Relaxed structures: RuCoNiGe6

In RuCoNiGe6, one Ge atom in 24 (next to 1 Co, 6 Ge and 3 Ru) was replaced by As or In. All runs used one cell of 36 atoms, in which the atoms and the lattice relaxed.

As substituting for Ge (next to 1 Co, 6 Ge and 3 Ru) in RuCoNiGe6 (P3m1), 1 in 24, relaxed in PBE:
{"group": "P3m1", "cell": {"a": 8.156, "c": 10.096}, "sites": [["As", "1a", 0, 0, 0.0994], ["Co", "1a", 0, 0, 0.3375], ["Co", "3d", 0.5002, 0.0003, 0.342], ["Ge", "1a", 0, 0, 0.5779], ["Ge", "1b", "1/3", "2/3", 0.4138], ["Ge", "1b", "1/3", "2/3", 0.914], ["Ge", "1c", "2/3", "1/3", 0.2572], ["Ge", "1c", "2/3", "1/3", 0.7421], ["Ge", "3d", 0.0001, 0.5001, 0.0993], ["Ge", "3d", 0.0001, 0.5001, 0.5806], ["Ge", "3d", 0.167, 0.3341, 0.7445], ["Ge", "3d", 0.1688, 0.3377, 0.2582], ["Ge", "3d", 0.3328, 0.1664, 0.4116], ["Ge", "3d", 0.3349, 0.1674, 0.9064], ["Ni", "1b", "1/3", "2/3", 0.6613], ["Ni", "3d", 0.3326, 0.1663, 0.6585], ["Ru", "1c", "2/3", "1/3", 0.997], ["Ru", "3d", 0.1646, 0.3292, 0.9988]]}

In substituting for Ge (next to 1 Co, 6 Ge and 3 Ru) in RuCoNiGe6 (P3m1), 1 in 24, relaxed in PBE:
{"group": "P3m1", "cell": {"a": 8.046, "c": 10.425}, "sites": [["Co", "1a", 0, 0, 0.3484], ["Co", "3d", 0.502, 0.0041, 0.3413], ["Ge", "1a", 0, 0, 0.5767], ["Ge", "1b", "1/3", "2/3", 0.4081], ["Ge", "1b", "1/3", "2/3", 0.8596], ["Ge", "1c", "2/3", "1/3", 0.2574], ["Ge", "1c", "2/3", "1/3", 0.7513], ["Ge", "3d", 0.164, 0.3281, 0.7434], ["Ge", "3d", 0.1658, 0.3317, 0.2588], ["Ge", "3d", 0.3267, 0.1634, 0.9141], ["Ge", "3d", 0.3341, 0.1671, 0.4196], ["Ge", "3d", 0.5022, 0.0044, 0.5758], ["Ge", "3d", 0.503, 0.006, 0.1116], ["In", "1a", 0, 0, 0.0899], ["Ni", "1b", "1/3", "2/3", 0.6385], ["Ni", "3d", 0.3326, 0.1663, 0.6662], ["Ru", "1c", "2/3", "1/3", 0.9956], ["Ru", "3d", 0.1907, 0.3813, 0.9941]]}
